Relaxed structures from a DFT study of W on La's site in La2O3 (P-3m1)

They can include metastable forms and reference structures, such as a clean host or a free molecule. Learned potentials proposed many of the starting structures, and made any amorphous part.

A periodic cell (La23O36W, charge +3), relaxed in r2SCAN:
60
Lattice="7.8705 0 -6.1266 -3.9353 6.8161 -6.1266 3.9353 6.8161 6.1266" pbc="T T T"
O 5.339 8.232 -9.979
O 5.922 5.693 -8.412
O 1.85 5.806 -8.285
La 3.831 4.654 -7.707
La 5.844 7.839 -7.53
La 1.897 8.064 -7.529
O 3.935 9.086 -7.19
O 2.133 3.433 -6.155
O 4.145 6.472 -6.065
O 7.829 6.491 -6.116
O -0.262 7.013 -6.115
O 6.093 10.575 -6.061
O 7.845 0.651 -6.017
O 6.48 3.102 -6.019
W 7.871 2.272 -4.875
La 3.99 2.237 -4.672
La 2.091 5.58 -4.651
La -1.969 5.744 -4.672
La 7.896 9.245 -4.655
La 6.019 5.649 -4.604
La -0.079 9.003 -4.604
La 3.936 9.089 -4.641
La 5.87 12.607 -4.603
O -0.004 4.594 -4.148
O 4.087 4.485 -3.979
O 1.986 7.905 -4.022
O 5.936 7.987 -4.022
O 3.886 11.369 -4.023
O 7.844 11.519 -3.979
O 6.428 1.486 -3.852
O 7.916 3.917 -3.854
O -0.001 2.273 -2.461
O 3.933 2.248 -2.286
O 9.816 5.693 -2.285
O 2.021 5.569 -2.218
O 6.074 5.724 -2.16
O -0.045 8.921 -2.16
O 7.938 9.185 -2.221
O 1.848 12.501 -2.217
O 3.936 9.09 -2.092
La 1.926 1.161 -1.654
La -0.007 4.499 -1.653
La 9.881 7.973 -1.652
La 4.09 4.579 -1.58
La 1.999 7.838 -1.56
La 5.984 8.033 -1.559
La -0.05 11.212 -1.575
La 3.831 11.392 -1.563
La 8 4.547 -1.402
O 3.878 6.663 -0.032
O 8.17 6.939 0.011
O 1.868 10.356 -0.033
O 1.416 3.061 0.107
O 5.502 3.399 0.062
La 3.936 9.088 1.343
La 5.757 5.624 1.474
La 1.909 5.65 1.456
O 1.929 7.926 1.979
O 5.945 7.931 1.979
O 3.81 4.443 2.15

A periodic cell (La23O36W, charge +1), relaxed in r2SCAN:
60
Lattice="7.8705 0 -6.1266 -3.9353 6.8161 -6.1266 3.9353 6.8161 6.1266" pbc="T T T"
O 3.997 9.126 -8.619
O 5.9 5.769 -8.424
O 1.96 5.736 -8.237
La 1.939 7.999 -7.722
La 3.954 4.572 -7.65
La 5.943 7.953 -7.594
O 5.71 3.698 -6.266
O 5.845 10.143 -6.261
O 4.083 6.927 -6.159
O 2.105 10.157 -6.166
O 1.956 3.434 -6.077
O 7.806 6.812 -6.105
O -0.026 6.853 -6.067
La -2.017 5.622 -4.695
La 3.925 2.349 -4.575
La 1.916 5.644 -4.589
La 5.875 5.702 -4.638
La 0.135 9.045 -4.647
La 3.984 9.072 -4.602
La 7.903 9.082 -4.573
La 5.945 12.584 -4.587
W 8.553 2.686 -4.27
O -2.096 8.041 -4.091
O 7.887 4.431 -4.019
O -0.033 4.541 -3.956
O 7.849 11.335 -3.953
O 4.01 11.355 -3.972
O 5.685 1.109 -3.912
O 3.922 4.613 -3.896
O 2.02 7.902 -3.945
O 5.94 7.957 -3.913
O 9.825 5.718 -2.25
O 0.038 9 -2.263
O 0.014 2.275 -2.151
O 5.955 5.662 -2.173
O 2.005 12.459 -2.218
O 1.935 5.614 -2.062
O 3.954 9.079 -2.135
O 7.911 9.068 -2.135
O 3.845 2.352 -2.009
La -0.019 11.327 -1.582
La 1.905 1.05 -1.488
La -0.131 4.543 -1.494
La 4.001 4.627 -1.508
La 1.991 7.931 -1.505
La 5.956 7.961 -1.5
La 3.969 11.345 -1.528
La 7.931 4.594 -1.426
La 9.889 7.964 -1.42
O 0.018 13.311 -0.182
O 7.895 6.736 -0.068
O 3.92 6.815 0.008
O 1.937 10.226 0.019
O 1.648 3.27 0.343
La 5.983 5.692 1.516
La 2.05 5.778 1.512
La 3.966 9.104 1.518
O 3.988 4.53 2.026
O 5.929 7.948 2.178
O 2 7.976 2.193

A periodic cell (La23O36W, charge -1, atomic moments summing to 1.8 μB), relaxed in r2SCAN:
60
Lattice="7.8705 0 -6.1266 -3.9353 6.8161 -6.1266 3.9353 6.8161 6.1266" pbc="T T T"
O 3.96 9.102 -8.612
O 5.903 5.736 -8.369
O 1.974 5.717 -8.283
La 1.987 7.994 -7.759
La 3.941 4.553 -7.662
La 5.915 7.987 -7.679
O 5.627 3.663 -6.244
O 4.018 6.944 -6.182
O 5.83 10.14 -6.242
O 2.116 10.165 -6.182
O 1.93 3.444 -6.078
O 0.022 6.754 -6.074
O 7.816 6.864 -6.115
La -2 5.616 -4.66
La 3.922 2.353 -4.574
La 1.888 5.668 -4.579
La 5.851 5.693 -4.645
La 7.89 9.04 -4.593
La 0.079 9.094 -4.62
La 3.96 9.079 -4.627
La 5.951 12.552 -4.627
W 8.737 2.781 -4.284
O -2.019 7.922 -4.16
O 7.819 4.539 -4.099
O 5.653 1.065 -3.962
O 7.854 11.303 -3.962
O 3.999 11.355 -3.963
O -0.022 4.519 -3.892
O 3.886 4.607 -3.882
O 2.009 7.913 -3.931
O 5.913 7.952 -3.92
O 5.913 5.652 -2.18
O 9.824 5.75 -2.202
O 0.069 9.018 -2.219
O 2.022 12.502 -2.171
O -0.009 2.265 -2.109
O 1.92 5.636 -2.059
O 3.95 9.086 -2.15
O 7.881 9.051 -2.146
O 3.872 2.324 -2.028
La -0.019 11.341 -1.584
La 7.91 4.541 -1.534
La 3.954 4.594 -1.476
La 1.994 7.938 -1.486
La 5.923 7.935 -1.506
La 3.973 11.361 -1.52
La 1.903 1.099 -1.408
La -0.097 4.524 -1.411
La 9.858 7.964 -1.394
O -0.019 13.278 -0.164
O 7.839 6.753 -0.072
O 3.961 6.828 -0.009
O 1.982 10.189 0.025
O 1.886 3.39 0.17
La 2.046 5.707 1.545
La 6.015 5.732 1.526
La 3.946 9.101 1.549
O 4.072 4.583 2.082
O 1.992 7.972 2.212
O 5.912 7.979 2.217

A periodic cell (La23O36W, charge -3), relaxed in r2SCAN:
60
Lattice="7.8705 0 -6.1266 -3.9353 6.8161 -6.1266 3.9353 6.8161 6.1266" pbc="T T T"
O 1.905 5.726 -8.377
O 5.988 5.746 -8.363
La 2.092 8.016 -7.753
La 5.779 8.016 -7.75
La 3.945 4.56 -7.669
O 3.933 9.083 -6.875
O 5.622 3.592 -6.28
O -0.145 6.774 -6.051
O 6.233 10.394 -6.05
O 3.942 6.44 -6.05
La 5.85 5.597 -4.693
La 1.952 5.661 -4.657
La 7.888 9.071 -4.652
La -0.032 9.16 -4.693
La 5.999 12.47 -4.689
La 3.957 2.27 -4.643
La -1.987 5.691 -4.642
La 3.941 9.071 -4.616
O 6.188 1.291 -4.254
O 7.879 4.199 -4.225
O -2.258 8.115 -4.22
W 7.867 2.261 -4.042
O -0.02 4.49 -3.963
O 5.899 7.926 -4.026
O 1.962 7.96 -4.032
O 3.96 11.342 -4.033
O 3.884 4.501 -3.933
O 7.924 11.323 -3.922
O 5.979 5.697 -2.258
O -0.02 8.992 -2.256
O 3.958 2.158 -2.241
O 1.913 5.707 -2.232
O 9.738 5.705 -2.231
O 7.869 9.016 -2.219
O 2.033 12.515 -2.23
O 0 2.259 -2.126
O 3.938 9.076 -2.103
La 7.865 4.397 -1.623
La 1.936 7.928 -1.556
La 5.935 7.922 -1.553
La 3.943 11.377 -1.559
La 1.963 1.137 -1.456
La -0.002 4.52 -1.456
La 3.949 4.516 -1.547
La 9.849 7.943 -1.452
La -0.02 11.342 -1.546
O 2.269 3.551 -0.169
O 0.006 13.273 -0.149
O 3.939 6.794 -0.015
O 1.951 10.2 -0.027
O 5.901 10.235 -0.03
O 5.575 3.587 0.07
O 0.12 6.706 0.074
O 7.892 6.947 0.055
La 1.969 5.652 1.486
La 5.906 5.684 1.473
La 3.933 9.076 1.49
O 3.933 4.589 2.197
O 2.014 7.944 2.177
O 5.878 7.981 2.161

A periodic cell (La23O36W, charge -3, atomic moments summing to 1.6 μB), relaxed in r2SCAN:
60
Lattice="7.8705 0 -6.1266 -3.9353 6.8161 -6.1266 3.9353 6.8161 6.1266" pbc="T T T"
O 1.876 5.722 -8.321
O 6.019 5.767 -8.326
La 3.955 4.582 -7.675
La 2.114 8.014 -7.735
La 5.833 7.98 -7.67
O 3.976 9.108 -6.88
O 5.636 3.611 -6.284
O 1.959 3.424 -6.125
O 3.971 6.453 -6.056
O -0.19 6.839 -6.026
O 6.263 10.407 -6.039
La 3.883 2.293 -4.683
La 5.869 5.565 -4.715
La 1.939 5.668 -4.664
La 0 9.151 -4.698
La -2.045 5.827 -4.585
La 3.971 9.089 -4.607
La 7.899 9.069 -4.643
La 6.05 12.503 -4.64
O 6.023 1.315 -4.315
O 7.939 4.106 -4.192
W 7.778 2.089 -4.032
O -0.053 4.519 -3.981
O 5.911 7.909 -4.034
O 1.988 7.97 -4.04
O -2.141 8.287 -4.046
O 3.973 11.354 -4.016
O 3.879 4.507 -3.946
O 7.959 11.284 -3.919
O 3.977 2.159 -2.277
O 5.997 5.662 -2.298
O -0.026 2.256 -2.154
O 1.908 5.707 -2.249
O 9.73 5.66 -2.234
O -0.004 8.999 -2.234
O 7.872 9.009 -2.198
O 2.033 12.517 -2.234
O 3.954 9.077 -2.106
La 7.851 4.447 -1.577
La 3.939 4.516 -1.56
La 1.956 7.93 -1.555
La 5.938 7.895 -1.566
La 1.973 1.159 -1.489
La 0.009 4.502 -1.473
La 9.852 7.92 -1.455
La 0.014 11.34 -1.526
La 3.922 11.375 -1.537
O 2.259 3.513 -0.238
O 0.007 13.319 -0.198
O 1.952 10.166 -0.063
O 5.614 3.622 0.037
O 3.939 6.771 -0.049
O 7.808 6.863 -0.02
O 0.086 6.699 0.058
La 1.955 5.614 1.481
La 5.905 5.683 1.476
La 3.899 9.1 1.485
O 5.849 7.986 2.144
O 3.917 4.575 2.2
O 2.007 7.903 2.17

A periodic cell (La23O36W, charge -2, atomic moments summing to 0.8 μB), relaxed in r2SCAN:
60
Lattice="7.8705 0 -6.1266 -3.9353 6.8161 -6.1266 3.9353 6.8161 6.1266" pbc="T T T"
O 1.912 5.754 -8.371
O 5.982 5.762 -8.373
La 3.948 4.559 -7.659
La 2.101 8.038 -7.729
La 5.82 7.969 -7.695
O 3.973 9.115 -6.903
O 5.655 3.616 -6.268
O 1.986 3.42 -6.149
O 3.972 6.468 -6.059
O -0.15 6.807 -6.044
O 6.248 10.396 -6.039
La 3.922 2.283 -4.671
La 5.856 5.601 -4.692
La -1.983 5.689 -4.652
La 1.954 5.667 -4.656
La -0.031 9.149 -4.705
La 5.997 12.441 -4.689
La 3.946 9.069 -4.617
La 7.89 9.079 -4.634
O 6.157 1.271 -4.311
W 7.791 2.225 -4.072
O 7.93 4.161 -4.135
O -2.28 8.164 -4.123
O -0.02 4.497 -3.975
O 5.9 7.928 -4.013
O 1.962 7.968 -4.031
O 3.96 11.338 -4.031
O 3.888 4.505 -3.94
O 7.931 11.332 -3.906
O 3.981 2.151 -2.275
O 5.987 5.686 -2.258
O -0.046 8.992 -2.253
O 1.909 5.715 -2.233
O 9.745 5.674 -2.229
O 7.878 9.016 -2.199
O 2.035 12.514 -2.236
O -0.009 2.25 -2.147
O 3.934 9.084 -2.098
La 3.939 4.517 -1.554
La 7.85 4.464 -1.567
La 1.936 7.934 -1.563
La 5.929 7.924 -1.553
La 3.948 11.388 -1.563
La 1.97 1.148 -1.487
La -0.001 4.509 -1.478
La 9.855 7.928 -1.459
La 0.007 11.345 -1.535
O 2.261 3.528 -0.197
O 0.027 13.283 -0.136
O 3.921 6.782 -0.016
O 7.873 6.88 0.019
O 1.945 10.217 -0.019
O 5.587 3.575 0.05
O 0.061 6.699 0.059
La 1.975 5.654 1.474
La 5.893 5.676 1.475
La 3.923 9.077 1.479
O 5.876 7.979 2.139
O 3.913 4.569 2.197
O 2.005 7.927 2.169

A periodic cell (La23O36W, charge -2, atomic moments summing to 2.7 μB), relaxed in r2SCAN:
60
Lattice="7.8705 0 -6.1266 -3.9353 6.8161 -6.1266 3.9353 6.8161 6.1266" pbc="T T T"
O 3.915 9.073 -8.575
O 1.981 5.686 -8.311
O 5.914 5.705 -8.328
La 3.94 4.541 -7.66
La 1.99 7.965 -7.745
La 5.914 7.999 -7.739
O 5.606 3.611 -6.229
O 3.972 6.923 -6.182
O 5.841 10.143 -6.239
O 2.107 10.177 -6.186
O 1.919 3.434 -6.087
O 0.063 6.692 -6.108
O 7.84 6.904 -6.132
La 3.948 9.085 -4.651
La 3.926 2.332 -4.563
La -1.983 5.603 -4.645
La 1.885 5.671 -4.575
La 5.832 5.696 -4.641
La 7.886 9.029 -4.611
La 0.055 9.122 -4.628
La 5.953 12.536 -4.64
W 8.774 2.8 -4.24
O -1.948 7.858 -4.178
O 7.781 4.614 -4.113
O 5.664 1.044 -3.967
O 7.863 11.297 -3.967
O 3.988 11.359 -3.976
O -0.011 4.509 -3.864
O 3.876 4.591 -3.878
O 2.007 7.917 -3.942
O 5.901 7.953 -3.939
O 5.886 5.664 -2.173
O 9.81 5.771 -2.183
O 0.088 9.038 -2.214
O 3.95 9.093 -2.179
O 7.867 9.053 -2.165
O 2.018 12.512 -2.159
O -0.005 2.269 -2.07
O 1.919 5.652 -2.064
O 3.881 2.302 -2.033
La 7.891 4.518 -1.595
La -0.038 11.353 -1.599
La 3.929 4.572 -1.457
La 1.997 7.947 -1.493
La 5.911 7.937 -1.513
La 3.967 11.366 -1.521
La 1.901 1.107 -1.359
La -0.068 4.523 -1.366
La 9.839 7.976 -1.39
O -0.025 13.283 -0.153
O 7.819 6.805 -0.055
O 3.975 6.86 -0.013
O 2.009 10.17 0.028
O 2.009 3.451 0.118
La 2.023 5.692 1.539
La 6.014 5.748 1.524
La 3.944 9.095 1.568
O 4.083 4.614 2.089
O 1.991 7.982 2.226
O 5.903 7.984 2.243

A periodic cell (La23O36W, atomic moments summing to 0.9 μB), relaxed in r2SCAN:
60
Lattice="7.8705 0 -6.1266 -3.9353 6.8161 -6.1266 3.9353 6.8161 6.1266" pbc="T T T"
O 3.942 9.093 -8.574
O 5.909 5.773 -8.414
O 1.976 5.725 -8.248
La 3.961 4.567 -7.656
La 1.964 8.001 -7.745
La 5.913 7.983 -7.634
O 5.684 3.713 -6.25
O 5.845 10.14 -6.239
O 2.105 10.167 -6.15
O 1.949 3.441 -6.078
O 7.815 6.828 -6.094
O 4.079 6.923 -6.146
O -0.007 6.825 -6.042
La -2.001 5.624 -4.682
La 3.925 2.36 -4.58
La 1.906 5.665 -4.587
La 5.867 5.702 -4.646
La 0.131 9.094 -4.648
La 3.984 9.074 -4.603
La 7.904 9.059 -4.578
La 5.955 12.565 -4.603
W 8.634 2.73 -4.286
O 7.896 4.451 -4.055
O -2.062 8.04 -4.131
O 7.866 11.319 -3.955
O 4.015 11.351 -3.954
O 5.647 1.072 -3.94
O -0.026 4.533 -3.933
O 3.907 4.617 -3.89
O 2.022 7.919 -3.938
O 5.936 7.954 -3.902
O 5.947 5.644 -2.182
O 9.831 5.722 -2.231
O 0.048 9.012 -2.246
O 2.03 12.498 -2.18
O -0.008 2.268 -2.143
O 1.928 5.643 -2.076
O 3.957 9.081 -2.131
O 7.907 9.057 -2.13
O 3.866 2.345 -2.031
La 0 11.341 -1.575
La 7.925 4.547 -1.468
La 3.97 4.613 -1.496
La 1.988 7.94 -1.499
La 5.949 7.938 -1.498
La 3.979 11.355 -1.517
La 1.904 1.108 -1.439
La -0.1 4.528 -1.449
La 9.879 7.949 -1.412
O -0.001 13.298 -0.165
O 7.87 6.728 -0.073
O 3.947 6.813 0.001
O 1.956 10.217 0.027
O 1.799 3.353 0.196
La 2.08 5.735 1.518
La 6.018 5.722 1.534
La 3.957 9.106 1.529
O 4.052 4.568 2.072
O 2 7.963 2.195
O 5.923 7.977 2.195

A periodic cell (La23O36W, charge +2, atomic moments summing to 0.9 μB), relaxed in r2SCAN:
60
Lattice="7.8705 0 -6.1266 -3.9353 6.8161 -6.1266 3.9353 6.8161 6.1266" pbc="T T T"
O 5.932 5.656 -8.376
O 1.861 5.779 -8.266
La 3.844 4.629 -7.683
La 5.836 7.844 -7.588
La 1.925 8.057 -7.57
O 3.949 9.101 -7.19
O 2.116 3.428 -6.168
O 4.114 6.476 -6.07
O 7.857 6.49 -6.097
O -0.222 6.978 -6.115
O 6.113 10.585 -6.071
O 7.843 0.647 -6.015
O 6.347 3.138 -6.033
W 7.869 2.276 -4.886
La 4.034 2.238 -4.659
La 7.899 9.229 -4.66
La 2.077 5.594 -4.644
La 6.002 5.644 -4.629
La -1.966 5.763 -4.638
La -0.11 9.021 -4.61
La 3.935 9.089 -4.65
La 5.884 12.631 -4.576
O -0.003 4.58 -4.134
O 4.067 4.489 -3.973
O 1.985 7.915 -4.024
O 5.932 7.989 -4.036
O 3.901 11.367 -4.011
O 7.853 11.505 -3.967
O 7.918 3.923 -3.893
O -2.43 8.15 -3.857
O 6.337 1.408 -3.848
O 0.003 2.262 -2.444
O 3.939 2.258 -2.263
O 9.819 5.695 -2.283
O 2.013 5.591 -2.214
O 6.067 5.716 -2.189
O -0.042 8.935 -2.156
O 7.924 9.166 -2.231
O 1.866 12.509 -2.201
O 3.94 9.081 -2.095
La 1.941 1.173 -1.625
La 0.008 4.469 -1.607
La 4.078 4.578 -1.571
La 1.995 7.856 -1.566
La 5.981 8.018 -1.567
La 9.875 7.981 -1.634
La -0.034 11.225 -1.571
La 3.835 11.386 -1.552
La 7.994 4.567 -1.403
O 1.866 10.324 -0.05
O 5.542 3.451 0.05
O 3.891 6.666 -0.023
O 8.135 6.901 -0.012
O 1.558 3.091 0.091
La 3.947 9.084 1.357
La 1.919 5.648 1.458
La 5.785 5.632 1.489
O 1.94 7.933 1.99
O 5.954 7.939 1.995
O 3.832 4.457 2.161

A periodic cell (La23O36W, charge +2, atomic moments summing to 0.9 μB), relaxed in r2SCAN:
60
Lattice="7.8705 0 -6.1266 -3.9353 6.8161 -6.1266 3.9353 6.8161 6.1266" pbc="T T T"
O 5.857 5.702 -8.256
O 3.863 9.106 -8.342
O 1.888 5.748 -8.217
La 3.803 4.613 -7.607
La 1.905 8.015 -7.496
La 5.782 7.954 -7.545
O 7.681 13.259 -6.21
O 1.962 3.414 -6.122
O 3.942 6.932 -6.122
O -0.17 6.966 -6.053
O 5.776 10.22 -6.121
O 7.838 6.707 -6.019
O 6.471 3.035 -5.751
La 3.884 2.25 -4.637
La -2.12 5.706 -4.614
La 1.924 5.704 -4.628
La 5.961 5.763 -4.565
La -0.155 9.107 -4.626
La 5.873 12.476 -4.602
La 3.892 9.103 -4.542
La 7.915 9.09 -4.526
W 7.546 2.422 -4.275
O -2.599 8.235 -4.189
O 3.989 4.558 -4.116
O 7.927 4.237 -3.967
O -0.08 4.6 -4.011
O 1.885 7.996 -3.98
O 6.137 1.215 -3.923
O 5.908 7.991 -3.888
O 3.895 11.354 -3.899
O 7.8 11.342 -3.839
O 3.951 2.237 -2.279
O 9.746 5.638 -2.267
O 1.953 5.706 -2.258
O -0.001 2.304 -2.212
O 6.003 5.721 -2.208
O -0.16 8.953 -2.218
O 1.935 12.544 -2.156
O 3.877 9.083 -2.088
O 7.948 9.119 -1.998
La 3.956 4.552 -1.555
La 1.947 1.196 -1.479
La 0.053 4.542 -1.522
La 9.927 7.843 -1.481
La 1.886 7.95 -1.543
La 5.895 7.988 -1.46
La -0.06 11.329 -1.509
La 3.848 11.381 -1.488
La 7.882 4.546 -1.395
O 2.221 3.591 -0.194
O 5.867 3.387 -0.053
O 3.923 6.748 0.02
O 1.812 10.27 0.038
O 7.979 6.792 0.104
La 2.02 5.674 1.45
La 5.87 5.693 1.548
La 3.904 9.113 1.495
O 5.891 7.988 2.137
O 3.942 4.513 2.186
O 1.977 7.941 2.17

A periodic cell (La23O36W, charge +1), relaxed in r2SCAN:
60
Lattice="7.8705 0 -6.1266 -3.9353 6.8161 -6.1266 3.9353 6.8161 6.1266" pbc="T T T"
O 3.991 9.038 -8.358
O 1.908 5.723 -8.265
O 5.894 5.663 -8.22
La 3.824 4.6 -7.624
La 1.991 8.03 -7.601
La 5.845 7.916 -7.531
O 7.772 13.221 -6.272
O 3.907 6.907 -6.167
O 5.819 10.218 -6.131
O -0.189 6.918 -6.034
O 6.356 3.14 -5.698
La 5.897 12.429 -4.652
La 3.961 2.241 -4.649
La 1.929 5.716 -4.65
La 6.01 5.667 -4.592
La -2.098 5.771 -4.599
La -0.206 9.071 -4.626
La 3.92 9.077 -4.588
La 7.955 9.074 -4.547
W 7.496 2.463 -4.295
O 8.062 4.253 -4.06
O 3.973 4.571 -4.131
O -2.538 8.196 -4.147
O 6.18 1.124 -4.021
O -0.058 4.594 -4.003
O 1.898 8.003 -4.01
O 5.95 7.953 -3.963
O 3.92 11.326 -3.934
O 7.839 11.323 -3.866
O 3.971 2.204 -2.303
O 9.81 5.641 -2.282
O 1.989 5.702 -2.271
O 6.05 5.723 -2.253
O 0.018 2.288 -2.206
O -0.119 8.94 -2.216
O 1.984 12.534 -2.209
O 3.931 9.061 -2.15
O 7.971 9.097 -2.038
La 4.005 4.531 -1.591
La 1.935 7.953 -1.568
La 1.969 1.173 -1.485
La 0.101 4.531 -1.527
La 7.913 4.476 -1.498
La 9.957 7.826 -1.48
La 5.929 7.966 -1.502
La 0.001 11.313 -1.544
La 3.875 11.357 -1.509
O 5.983 3.391 -0.162
O 2.321 3.553 -0.235
O 5.89 10.241 -0.052
O 3.982 6.753 -0.012
O 1.874 10.207 -0.029
O 0.059 6.671 0.063
O 8.001 6.797 0.091
La 2.09 5.671 1.421
La 5.918 5.702 1.502
La 3.936 9.124 1.485
O 4.004 4.489 2.147
O 5.913 7.993 2.115
O 2.019 7.932 2.163

A periodic cell (La23O36W, charge +1), relaxed in r2SCAN:
60
Lattice="7.8705 0 -6.1266 -3.9353 6.8161 -6.1266 3.9353 6.8161 6.1266" pbc="T T T"
O 5.979 5.761 -8.425
O 1.893 5.768 -8.338
La 3.943 4.566 -7.694
La 5.838 7.884 -7.592
La 1.943 7.971 -7.588
O 3.925 9.11 -7.193
O 5.643 3.54 -6.335
O 4.038 6.504 -6.1
O -0.017 6.934 -6.094
O 7.863 6.52 -6.024
O 6.073 10.501 -6.015
O 7.863 0.386 -5.735
La 3.902 2.326 -4.693
La 5.879 5.574 -4.691
La 3.944 9.108 -4.675
La 7.872 9.11 -4.657
La -1.902 5.664 -4.645
La 1.994 5.673 -4.636
La 0.024 9.173 -4.648
La 5.885 12.496 -4.587
W 7.878 1.862 -4.451
O 5.879 7.938 -4.085
O 6.105 1.397 -4.014
O 7.911 3.667 -3.969
O 0.009 4.515 -4.029
O 1.996 7.995 -4.014
O -2.154 8.183 -4.011
O 7.921 11.404 -4.01
O 3.914 4.522 -3.937
O 3.897 11.366 -3.948
O 4.009 2.231 -2.258
O 6.063 5.663 -2.279
O 7.839 9.055 -2.277
O -0.01 2.244 -2.22
O 1.929 5.724 -2.235
O 9.782 5.689 -2.194
O -0.056 9.016 -2.099
O 3.945 9.075 -2.127
O 1.914 12.571 -2.035
La 1.983 7.93 -1.553
La 5.923 7.938 -1.611
La 9.804 8.027 -1.557
La 2.018 1.262 -1.511
La 0.019 4.495 -1.511
La 3.954 4.566 -1.531
La -0.026 11.289 -1.486
La 3.904 11.361 -1.514
La 7.903 4.58 -1.375
O 2.254 3.552 -0.16
O 3.896 6.723 0.038
O 7.954 6.82 0.014
O 5.953 10.215 -0.036
O 1.954 10.252 -0.021
O 5.637 3.594 0.117
La 1.977 5.623 1.486
La 3.933 9.059 1.464
La 5.829 5.696 1.576
O 1.955 7.92 2.103
O 5.912 7.986 2.151
O 3.908 4.548 2.306

A periodic cell (La23O36W, charge -1, atomic moments summing to 1.6 μB), relaxed in r2SCAN:
60
Lattice="7.8705 0 -6.1266 -3.9353 6.8161 -6.1266 3.9353 6.8161 6.1266" pbc="T T T"
O 1.898 5.777 -8.369
O 5.924 5.775 -8.398
La 3.913 4.541 -7.662
La 1.99 7.998 -7.663
La 5.83 7.954 -7.636
O 3.919 9.083 -6.953
O 5.624 3.611 -6.278
O 1.979 3.419 -6.147
O 3.934 6.464 -6.053
O 7.824 6.748 -6.117
O -0.117 6.862 -6.091
O 6.173 10.413 -6.063
La 3.901 2.284 -4.688
La 5.814 5.614 -4.691
La -2.015 5.659 -4.68
La -0.052 9.147 -4.697
La 5.953 12.46 -4.697
La 1.935 5.652 -4.637
La 3.9 9.07 -4.626
La 7.853 9.09 -4.634
O 6.173 1.315 -4.175
W 7.832 2.271 -4.163
O 7.864 4.185 -4.171
O -2.33 8.114 -4.126
O -0.059 4.51 -3.993
O 5.856 7.934 -4.011
O 1.937 7.957 -4.013
O 3.927 11.333 -4.021
O 3.874 4.49 -3.928
O 7.892 11.346 -3.919
O 3.976 2.163 -2.289
O 9.701 5.663 -2.283
O -0.097 8.994 -2.251
O -0.033 2.26 -2.189
O 1.872 5.701 -2.207
O 5.981 5.653 -2.243
O 7.844 9.007 -2.204
O 2.007 12.524 -2.227
O 3.906 9.078 -2.09
La 1.898 7.934 -1.567
La 5.897 7.912 -1.567
La 3.92 11.382 -1.573
La 1.941 1.168 -1.502
La -0.065 4.509 -1.495
La 3.904 4.519 -1.541
La 7.863 4.482 -1.527
La 9.844 7.919 -1.494
La -0.028 11.355 -1.545
O 2.246 3.484 -0.18
O -0.068 13.297 -0.162
O 3.888 6.759 -0.018
O 7.916 6.818 0.009
O 1.904 10.255 -0.017
O 5.558 3.53 0.057
La 1.964 5.668 1.443
La 5.863 5.673 1.484
La 3.903 9.081 1.457
O 1.969 7.928 2.127
O 5.867 7.978 2.113
O 3.882 4.58 2.189

A periodic cell (La47O72W, charge +3), relaxed in r2SCAN:
120
Lattice="-11.8058 -6.8161 0 0 -13.6322 0 -7.8705 0 12.2532" pbc="T T T"
O -11.804 -19.813 0.139
O -10.39 -17.359 0.139
O -1.416 -10.547 0.14
O -11.794 -13.868 0.158
O -3.734 -13.508 0.158
O -8.076 -6.708 0.158
W -11.805 -18.178 1.296
La -9.89 -14.788 1.515
La -5.899 -14.772 1.488
La -11.806 -11.363 1.489
La -7.869 -11.361 1.524
La -3.892 -11.399 1.515
La -5.899 -7.953 1.488
La -1.91 -7.975 1.496
La -9.824 -7.899 1.515
La -7.913 -4.583 1.496
La -3.931 -4.546 1.474
La -1.976 -1.08 1.496
O -7.917 -15.932 2.021
O -3.885 -9.119 2.022
O -11.802 -9.035 2.021
O -9.834 -12.538 2.148
O -5.869 -12.477 2.147
O -7.903 -9.071 2.149
O -5.941 -5.665 2.109
O -1.958 -5.728 2.11
O -3.897 -2.246 2.109
O -13.232 -19.001 2.272
O -11.803 -16.53 2.272
O -10.377 -5.371 2.271
O -13.691 -14.802 3.837
O -13.785 -7.868 3.837
O -7.938 -4.6 3.837
O -9.919 -14.803 3.871
O -5.91 -14.779 3.885
O -3.864 -11.416 3.872
O -11.807 -11.35 3.886
O -5.888 -7.955 3.886
O -9.824 -7.867 3.872
O -3.932 -4.546 3.894
O -7.87 -11.361 4.002
La -7.886 -15.929 4.582
La -13.775 -12.51 4.575
La -9.873 -12.518 4.59
La -5.867 -12.518 4.588
La -11.814 -9.064 4.582
La -3.905 -9.093 4.583
La -7.867 -9.048 4.591
La -5.908 -5.671 4.574
La -3.921 -2.273 4.574
La -13.771 -19.332 4.746
La -11.821 -15.898 4.745
La -9.823 -5.672 4.746
O -11.805 -18.177 5.038
O -7.877 -13.747 6.103
O -15.687 -13.634 6.074
O -11.85 -13.65 6.052
O -13.797 -10.181 6.073
O -9.93 -10.163 6.104
O -5.799 -10.174 6.104
O -7.859 -6.77 6.054
O -5.928 -3.454 6.073
O -3.9 -0.034 6.052
O -14.032 -16.837 6.183
O -11.852 -7.144 6.184
O -9.529 -3.287 6.182
La -7.869 -11.361 7.531
La -15.753 -18.069 7.648
La -9.736 -14.812 7.647
La -13.749 -14.734 7.64
La -15.739 -11.362 7.623
La -11.805 -11.34 7.634
La -13.814 -7.952 7.639
La -9.923 -8.019 7.646
La -5.881 -7.962 7.635
La -7.849 -4.581 7.639
La -11.804 -4.546 7.607
La -5.919 -1.149 7.635
O -9.851 -12.507 8.207
O -5.886 -12.506 8.207
O -7.869 -9.071 8.207
O -11.752 -15.921 8.257
O -13.755 -12.444 8.322
O -15.794 -9.103 8.322
O -9.875 -5.718 8.258
O -5.862 -5.721 8.322
O -13.785 -5.63 8.258
O -15.706 -15.813 8.399
O -11.901 -9.107 8.399
O -7.806 -2.348 8.399
O -7.87 -11.361 9.867
O -13.664 -14.714 10.15
O -15.739 -11.362 10.097
O -13.875 -7.889 10.149
O -7.874 -4.667 10.15
O -11.805 -4.546 10.099
O -15.79 -18.098 10.155
O -17.697 -14.842 10.167
O -9.743 -14.766 10.155
O -11.748 -11.315 10.166
O -9.88 -8.036 10.154
O -17.775 -7.927 10.167
La -17.754 -19.282 10.664
La -11.724 -15.929 10.735
La -9.787 -12.474 10.664
La -7.874 -9.145 10.665
La -9.896 -5.74 10.734
La -13.792 -5.601 10.735
La -15.609 -15.809 10.755
La -17.649 -12.554 10.754
La -13.752 -12.42 10.754
La -15.818 -9.112 10.754
La -11.952 -9.022 10.754
La -7.851 -2.435 10.754
O -13.762 -17.04 12.227
O -15.749 -13.62 12.247
O -17.69 -10.225 12.247
O -13.779 -10.24 12.247
O -11.81 -6.81 12.229
O -9.84 -3.421 12.228
